Crystal record: SrGe2IBr5 (Cm)

SrGe2IBr5 was built from PbGe2Br6 (C2/m) by replacing Pb by Sr, then replacing 16.7% of the Br by I in an ordered pattern.

How was it computed?
The geometry is from r2SCAN+rVV10 (VASP, 500 eV cutoff) under symmetry constraints. Single-point runs followed with the hybrid HSE06 (VASP) and HLE16 (VASP). Values from rev-vdW-DF2 (VASP) follow a separate relaxation.

Computing times, on virtual CPUs of a shared Intel Xeon server
Method | k-points | One run
r2SCAN+rVV10 (VASP) | 6×3×6 | 3.6 min on 6 CPUs
rev-vdW-DF2 (VASP) | 6×3×6 | 2.4 min on 4 CPUs
HLE16 (VASP) | 6×3×6 | 4.7 min on 1 CPU
HSE06 (VASP) | 3×2×3 | 4.1 min on 8 CPUs
One run is the wall time to compute the 9-atom cell from scratch, at fixed geometry with those k-points, plus any analysis of its bands, orbitals and charges, which differs between methods.

Spin-orbit coupling is left out of the properties listed below, though the crystal holds I. The formation energy's elemental references include the Br2 molecule and the I2 molecule. HLE16 is the GGA HCTH with its exchange raised by a quarter and its correlation halved, for band gaps.

Where are the atoms?
The crystal is monoclinic (Cm). Its primitive cell in extended XYZ format, in Å:
9
Lattice="0 4.2256 0 -1.6328 0 7.9944 8.7369 -2.1128 0.4196" pbc="T T T"
Ge 4.687 0 5.475
Ge 2.416 2.113 2.925
I 3.031 0 0.942
Br 4.175 2.113 7.303
Br 2.023 0 4.85
Br 5.122 2.113 3.601
Br 7.437 0 6.348
Br -0.348 2.113 2.178
Sr 8.61 2.113 0.452

Sr has 5 Br at 3.01 to 3.03 and 1 I at 3.29 Å.

What does the calculation predict?
Band gap (eV): r2SCAN+rVV10 gives 2.67, HSE06 gives 3.20, rev-vdW-DF2 gives 2.40, HLE16 gives 3.12
Formation energy (eV/atom): r2SCAN+rVV10 gives −1.302, rev-vdW-DF2 gives −1.285
Volume per atom (Å³): r2SCAN+rVV10 gives 33.12, rev-vdW-DF2 gives 33.29
Harmonic-mean hole mass (m_e): r2SCAN+rVV10 gives 1.98

In r2SCAN+rVV10 the gap is indirect; the valence edge is mainly Br p, I p and Ge s; the conduction edge is mainly Ge p.